SnCSi (Pm)

SnCSi was modelled from SnGeSi (Pm; itself made from Ge by substitution) by replacing Ge by C.

The geometry is from PBE (VASP, 520 eV cutoff) under symmetry constraints.

Computing times, on virtual CPUs of a shared server
Method | k-points | One run
PBE (VASP) | 6×9×3 | 3.8 min on 2 CPUs
One run is the wall time to compute the 12-atom cell from scratch, at fixed geometry with those k-points, plus any analysis of its bands, orbitals and charges, which differs between methods.

An atom moved by 1.0 Å as the cell relaxed, so its bonds may not be those that it was built with. The cell's proportions changed by 31% as it relaxed. A machine-learned potential finds that this structure, once disturbed, distorts and gains at least 102 meV per atom. The density of states is a broadened average over interpolated bands, and can be 20% or more from the value at the Fermi level itself. The formation energy's elemental references include diamond-cubic C.

Property | PBE
Formation energy (eV/atom) | 0.613
Volume per atom (Å³) | 18.06
Density of states within 0.4 eV of E_F (states/eV per atom) | 0.32

It has no band gap in PBE. The machine-learned potential PET-MAD-S 1.6 has no result, as it relaxes the crystal to another structure.

In PBE it is unstable against its elements.

The crystal is monoclinic (Pm). Its primitive cell in POSCAR format:
SnCSi
1.0
-6.102 0 -0.155
0 -3.3028 0
0.3003 0 10.758
Si C Sn
4 4 4
Direct
0.4082 0.5 0.1015
0.7129 0.5 0.2492
0.1366 0 0.5776
0.4096 0.5 0.8733
0.1063 0 0.9824
0.2442 0 0.1007
0.0637 0 0.7437
0.2055 0 0.8598
0.852 0.5 0.0057
0.0801 0 0.2978
0.4819 0.5 0.4938
0.7992 0.5 0.7145